Computed properties of TiMoRu (P4/nmm)

This crystal was modelled from NbMoRu (P4/nmm) by replacing Nb by Ti.

r2SCAN: meta-GGA DFT (our DFT code), gave the structure
HSE06: hybrid DFT (our DFT code), relaxed for itself

Computing times, on virtual CPUs of a shared AMD EPYC server
Method | k-points | One run
r2SCAN (our DFT code) | 11×11×4 | 32 s on 1 CPU
r2SCAN+SOC (our DFT code) | 11×11×4 | 96 s on 2 CPUs
MS-B86bl (VASP) | 11×11×4 | not given
HSE06 (our DFT code) | 9×9×3 | 50 s on 2 CPUs
HSE12s (our DFT code) | 9×9×3 | 49 s on 2 CPUs
One run is the wall time to compute the 6-atom cell from scratch, at fixed geometry with those k-points, plus any analysis of its bands, orbitals and charges, which differs between methods.

The plasma energy is the unscreened one, from the bands' slopes on the Fermi surface, which was sampled on a fine grid of its own, and not on the k-mesh. It is not the plasmon's energy, which is shifted by transitions between bands. Among metals that have been measured, Drude fits to optical data mostly come within 10% of such values for simple and noble metals. They are up to about 40% lower for transition metals and their compounds, and lower still for strongly correlated ones. The mean over directions is a root mean square, and can be far from the value in any one direction: here the values in the basal plane and along c differ by a factor of up to 1.6. The product ρλ of resistivity and mean free path follows from the Fermi surface alone, which was sampled on a fine grid of its own, and not on the k-mesh. It assumes one mean free path λ for all electrons, and gives neither ρ nor λ by itself. The smaller it is, the less resistivity a thin film's or wire's surfaces add. As a guide to real films it is rough: among metals that have been measured, fits to resistivity against thickness match it for some, and are larger for most, at times tenfold. The mean over directions is a harmonic one, and can be far from the value in any one direction: here the values in the basal plane and along c differ by a factor of up to 2.4. HSE06 tends to make a metal's bands too wide and its moments too large, so a GGA is often nearer to measurement.

The crystal is tetragonal (P4/nmm). Its primitive cell in extended XYZ format, in Å:
6
Lattice="3.0939 0 0 0 3.0939 0 0 0 9.3525" pbc="T T T"
Ti 1.547 0 2.258
Ti 0 1.547 7.094
Mo 1.547 0 5.407
Mo 0 1.547 3.945
Ru 1.547 0 8.487
Ru 0 1.547 0.866

Property | r2SCAN | HSE06
Formation energy (eV/atom) | −0.280 | −0.325
Volume per atom (Å³) | 14.92 | 14.78
Drude plasma energy (mean over directions), in eV | 4.63 | n/a
Resistivity times mean free path, ρλ (mean over directions), in 10⁻¹⁶ Ω m² | 11.7 | n/a

It has no band gap in r2SCAN, and the states at the Fermi level are mainly Ru d and Mo d. It has none in HSE06 or HSE12s either.

At 0 K, PBEsol in our DFT code finds no imaginary vibration in a supercell of 192 atoms.